Relaxed structures: YPdIn

In YPdIn, every Pd atom was replaced by Ni or Au. Each began in the structure of YPdIn, and the atoms and the lattice relaxed within its symmetry.

YPdIn (P-62m), relaxed in AM05 (VASP):
{"group": "P-62m", "cell": {"a": 7.623, "c": 3.783}, "sites": [["In", "3g", 0, 0.74, 0.5], ["Pd", "1a", 0, 0, 0], ["Pd", "2d", "1/3", "2/3", 0.5], ["Y", "3f", 0, 0.4076, 0]]}

YPdIn (P-62m), relaxed in r2SCAN+rVV10+SOC (our DFT code):
{"group": "P-62m", "cell": {"a": 7.661, "c": 3.799}, "sites": [["In", "3g", 0, 0.7408, 0.5], ["Pd", "1a", 0, 0, 0], ["Pd", "2d", "1/3", "2/3", 0.5], ["Y", "3f", 0, 0.4081, 0]]}

YPdIn (P-62m), relaxed in OFR2 (VASP):
{"group": "P-62m", "cell": {"a": 7.633, "c": 3.79}, "sites": [["In", "3g", 0, 0.7397, 0.5], ["Pd", "1a", 0, 0, 0], ["Pd", "2d", "1/3", "2/3", 0.5], ["Y", "3f", 0, 0.4071, 0]]}

YPdIn (P-62m), relaxed in WC (SIESTA):
{"group": "P-62m", "cell": {"a": 7.643, "c": 3.788}, "sites": [["In", "3g", 0, 0.7388, 0.5], ["Pd", "1a", 0, 0, 0], ["Pd", "2d", "1/3", "2/3", 0.5], ["Y", "3f", 0, 0.4072, 0]]}

YNiIn (P-62m), relaxed in AM05 (VASP):
{"group": "P-62m", "cell": {"a": 7.351, "c": 3.745}, "sites": [["In", "3g", 0, 0.7463, 0.5], ["Ni", "1a", 0, 0, 0], ["Ni", "2d", "1/3", "2/3", 0.5], ["Y", "3f", 0, 0.4114, 0]]}

YNiIn (P-62m), relaxed in r2SCAN+rVV10+SOC (our DFT code):
{"group": "P-62m", "cell": {"a": 7.402, "c": 3.745}, "sites": [["In", "3g", 0, 0.7467, 0.5], ["Ni", "1a", 0, 0, 0], ["Ni", "2d", "1/3", "2/3", 0.5], ["Y", "3f", 0, 0.4114, 0]]}

YNiIn (P-62m), relaxed in OFR2 (VASP):
{"group": "P-62m", "cell": {"a": 7.362, "c": 3.747}, "sites": [["In", "3g", 0, 0.746, 0.5], ["Ni", "1a", 0, 0, 0], ["Ni", "2d", "1/3", "2/3", 0.5], ["Y", "3f", 0, 0.4109, 0]]}

YNiIn (P-62m), relaxed in WC (SIESTA):
{"group": "P-62m", "cell": {"a": 7.354, "c": 3.712}, "sites": [["In", "3g", 0, 0.7448, 0.5], ["Ni", "1a", 0, 0, 0], ["Ni", "2d", "1/3", "2/3", 0.5], ["Y", "3f", 0, 0.4113, 0]]}

YAuIn (P-62m), relaxed in AM05 (VASP):
{"group": "P-62m", "cell": {"a": 7.617, "c": 3.971}, "sites": [["Au", "1a", 0, 0, 0], ["Au", "2d", "1/3", "2/3", 0.5], ["In", "3g", 0, 0.7406, 0.5], ["Y", "3f", 0, 0.4053, 0]]}

YAuIn (P-62m), relaxed in r2SCAN+rVV10+SOC (our DFT code):
{"group": "P-62m", "cell": {"a": 7.618, "c": 4.005}, "sites": [["Au", "1a", 0, 0, 0], ["Au", "2d", "1/3", "2/3", 0.5], ["In", "3g", 0, 0.7415, 0.5], ["Y", "3f", 0, 0.4058, 0]]}

YAuIn (P-62m), relaxed in OFR2 (VASP):
{"group": "P-62m", "cell": {"a": 7.617, "c": 3.985}, "sites": [["Au", "1a", 0, 0, 0], ["Au", "2d", "1/3", "2/3", 0.5], ["In", "3g", 0, 0.7404, 0.5], ["Y", "3f", 0, 0.4049, 0]]}

YAuIn (P-62m), relaxed in HSE06 (our DFT code):
{"group": "P-62m", "cell": {"a": 7.682, "c": 4.028}, "sites": [["Au", "1a", 0, 0, 0], ["Au", "2d", "1/3", "2/3", 0.5], ["In", "3g", 0, 0.7416, 0.5], ["Y", "3f", 0, 0.4059, 0]]}

YAuIn (P-62m), relaxed in WC (SIESTA):
{"group": "P-62m", "cell": {"a": 7.627, "c": 3.982}, "sites": [["Au", "1a", 0, 0, 0], ["Au", "2d", "1/3", "2/3", 0.5], ["In", "3g", 0, 0.7396, 0.5], ["Y", "3f", 0, 0.4053, 0]]}

YAuIn (P-62m), held on the lattice of YPdIn, relaxed in r2SCAN (our DFT code):
{"group": "P-62m", "cell": {"a": 7.697, "c": 3.817}, "sites": [["Au", "1a", 0, 0, 0], ["Au", "2d", "1/3", "2/3", 0.5], ["In", "3g", 0, 0.7357, 0.5], ["Y", "3f", 0, 0.4006, 0]]}

YAuIn (P-62m), held on the lattice of YPdIn, relaxed in PBEsol (our DFT code):
{"group": "P-62m", "cell": {"a": 7.616, "c": 3.787}, "sites": [["Au", "1a", 0, 0, 0], ["Au", "2d", "1/3", "2/3", 0.5], ["In", "3g", 0, 0.7352, 0.5], ["Y", "3f", 0, 0.4006, 0]]}

YAuIn (P-62m), held on the lattice of YPdIn, relaxed in AM05 (VASP):
{"group": "P-62m", "cell": {"a": 7.622, "c": 3.783}, "sites": [["Au", "1a", 0, 0, 0], ["Au", "2d", "1/3", "2/3", 0.5], ["In", "3g", 0, 0.7352, 0.5], ["Y", "3f", 0, 0.4006, 0]]}

YAuIn (P-62m), held on the lattice of YPdIn, relaxed in r2SCAN+rVV10+SOC (our DFT code):
{"group": "P-62m", "cell": {"a": 7.661, "c": 3.799}, "sites": [["Au", "1a", 0, 0, 0], ["Au", "2d", "1/3", "2/3", 0.5], ["In", "3g", 0, 0.7356, 0.5], ["Y", "3f", 0, 0.4005, 0]]}

YAuIn (P-62m), held on the lattice of YPdIn, relaxed in OFR2 (VASP):
{"group": "P-62m", "cell": {"a": 7.632, "c": 3.79}, "sites": [["Au", "1a", 0, 0, 0], ["Au", "2d", "1/3", "2/3", 0.5], ["In", "3g", 0, 0.7352, 0.5], ["Y", "3f", 0, 0.4002, 0]]}

YAuIn (P-62m), held on the lattice of YPdIn, relaxed in WC (SIESTA):
{"group": "P-62m", "cell": {"a": 7.643, "c": 3.788}, "sites": [["Au", "1a", 0, 0, 0], ["Au", "2d", "1/3", "2/3", 0.5], ["In", "3g", 0, 0.734, 0.5], ["Y", "3f", 0, 0.4003, 0]]}
